Relaxed structures: TiVO3

In TiVO3, every V atom was replaced by Ru or Bi. Each began in the structure of TiVO3, and the atoms and the lattice relaxed within its symmetry.

TiVO3 (R3c), spin-polarized, relaxed in PBEsol (GPAW):
{"group": "R3c", "cell": {"a": 4.958, "c": 14.093}, "sites": [["O", "18b", 0.0024, 0.3168, 0.2506], ["Ti", "6a", 0, 0, 0.1543], ["V", "6a", 0, 0, 0.3439]]}

TiVO3 (R3c), spin-polarized, relaxed in vdW-DF2 (VASP):
{"group": "R3c", "cell": {"a": 5.123, "c": 14.333}, "sites": [["O", "18b", 0.0084, 0.3175, 0.2508], ["Ti", "6a", 0, 0, 0.151], ["V", "6a", 0, 0, 0.3467]]}

TiRuO3 (R3c), relaxed in vdW-DF2 (VASP):
{"group": "R3c", "cell": {"a": 5.074, "c": 15.009}, "sites": [["O", "18b", 0.0017, 0.3529, 0.0825], ["Ru", "6a", 0, 0, 0.1582], ["Ti", "6a", 0, 0, 0.3442]]}

TiBiO3 (R-3c), unstable to distortion according to a learned potential, relaxed in vdW-DF2 (VASP):
{"group": "R-3c", "cell": {"a": 5.849, "c": 13.237}, "sites": [["Bi", "6a", 0, 0, 0.25], ["O", "18e", 0, 0.419, 0.75], ["Ti", "6b", 0, 0, 0]]}
